Mg3Sn3S4Se2 (P3m1)

This crystal was built from Pb3Sn3S4Se2 (P3m1; itself made from PbS by substitution) by replacing Pb by Mg.

Method
Structure relaxed by PBEsol in our DFT code. Relaxed separately: the machine-learned potential PET-OMat-S, r2SCAN (our DFT code) and LDA (VASP).

Computing times, on virtual CPUs of a shared AMD EPYC server
Method | k-points | One run
PBEsol (our DFT code) | 10×10×2 | 42 s on 1 CPU
LDA (VASP) | 10×10×2 | not given
r2SCAN (our DFT code) | 10×10×2 | 56 s on 1 CPU
mBEEF (VASP) | 10×10×2 | not given
HSE06 (VASP) | 10×10×2 | not given
HSE12s (VASP) | 6×6×1 | not given
PET-OMat-S | n/a | under 1 s on 1 CPU
One run is the wall time to compute the 12-atom cell from scratch, at fixed geometry with those k-points, plus any analysis of its bands, orbitals and charges, which differs between methods. HSE06 (VASP) takes its exact exchange from every second k-point along each axis.

A machine-learned potential finds that this structure, once disturbed, distorts and gains at least 7 meV per atom. The formation energy's elemental references include the S8 molecule. The density of states is a broadened average over interpolated bands, and can be 20% or more from the value at the Fermi level itself.

Structure
The crystal is trigonal (P3m1). Its primitive cell in extended XYZ format, in Å:
12
Lattice="0 3.3565 1.9379 0 -3.3565 1.9379 19.7567 0 0" pbc="T T T"
S 2.256 1.119 1.938
S 5.112 0 0
S 8.01 -1.119 1.938
S 14.663 0 0
Se 10.996 1.119 1.938
Se 18.315 -1.119 1.938
Sn 0.419 0 0
Sn 12.904 -1.119 1.938
Sn 16.407 1.119 1.938
Mg 3.629 -1.119 1.938
Mg 6.527 1.119 1.938
Mg 9.426 0 0

Stability
At 0 K, PBEsol finds no imaginary vibration at the zone centre, though PET-OMat-S finds it unstable, with imaginary vibration in a supercell of 48 atoms (down to 38i cm⁻¹).

Properties
Property | PBEsol | PET-OMat-S | r2SCAN | LDA
Formation energy (eV/atom) | −0.894 | −0.856 | −0.958 | −0.956
Volume per atom (Å³) | 21.42 | 22.25 | 22.01 | 20.86
Bulk modulus (GPa) | 63 | 59 | 62 | n/a
Density of states within 0.4 eV of E_F (states/eV per atom) | 0.11 | n/a | 0.09 | 0.12
Shear modulus (GPa) | 30 | 32 | 31 | n/a
Debye temperature from elasticity (K) | 306 | 314 | 313 | n/a
Highest phonon at Γ (cm⁻¹) | 329 | 321 | 334 | n/a

It has no band gap in PBEsol. It has none in HSE06 either.